Orthorhombic Pb2ZrGeO6 from first principles

This crystal was modelled from Mg2ZrTiO6 (Pmm2; itself made from PbTiO3 by substitution) by replacing Ti by Ge, then replacing Mg by Pb.

How was it computed?
GPAW relaxed the cell in PBE+D3(BJ), with GPAW's PBE PAW data sets, plane waves to 800 eV, Gaussian smearing of 0.02 eV, D3(BJ) dispersion. That geometry also served for the hybrid PBE0 (VASP). A copy was also relaxed with the machine-learned potential MACE-MPA-0+D3(BJ).

Computing times, on virtual CPUs of a shared server
Method | k-points | One run
PBE+D3(BJ) (GPAW) | 7×3×5 | 3.9 min on 4 CPUs
r2SCAN (VASP) | 7×3×5 | not given
PBE0 (VASP) | 4×2×3 | not given
MACE-MPA-0+D3(BJ) | n/a | under 1 s on 1 CPU
One run is the wall time to compute the 10-atom cell from scratch, at fixed geometry with those k-points, plus any analysis of its bands, orbitals and charges, which differs between methods.

Spin-orbit coupling is left out of the properties listed below, though the crystal holds Pb.

Where are the atoms?
The crystal is orthorhombic (Pmm2). Its primitive cell in extended XYZ format, in Å:
10
Lattice="3.9408 0 0 0 7.658 0 0 0 4.5607" pbc="T T T"
O 1.97 5.594 2.352
O 0 0 2.405
O 1.97 0 4.522
O 1.97 2.064 2.352
O 0 3.829 2.291
O 1.97 3.829 0.05
Pb 0 5.624 3.973
Pb 0 2.034 3.973
Ge 1.97 3.829 1.825
Zr 1.97 0 1.885

Zr has 5 O at 1.92 to 2.12 Å; Ge has 5 O at 1.78 to 2.02 Å; Pb has 8 O at 2.46 to 2.88 Å.

What does the calculation predict?
Band gap (eV): PBE+D3(BJ) gives 2.11, PBE0 gives 4.13
Formation energy (eV/atom): PBE+D3(BJ) gives −1.984, MACE-MPA-0+D3(BJ) gives −2.128
Volume per atom (Å³): PBE+D3(BJ) gives 13.76, MACE-MPA-0+D3(BJ) gives 14.08
Harmonic-mean electron mass (m_e): PBE+D3(BJ) gives 0.756
Harmonic-mean hole mass (m_e): PBE+D3(BJ) gives 0.53

In PBE+D3(BJ) the gap is direct; the valence edge is mainly O p and Pb s.

What is known of its stability?
At 0 K, MACE-MPA-0+D3(BJ) finds it unstable against strain.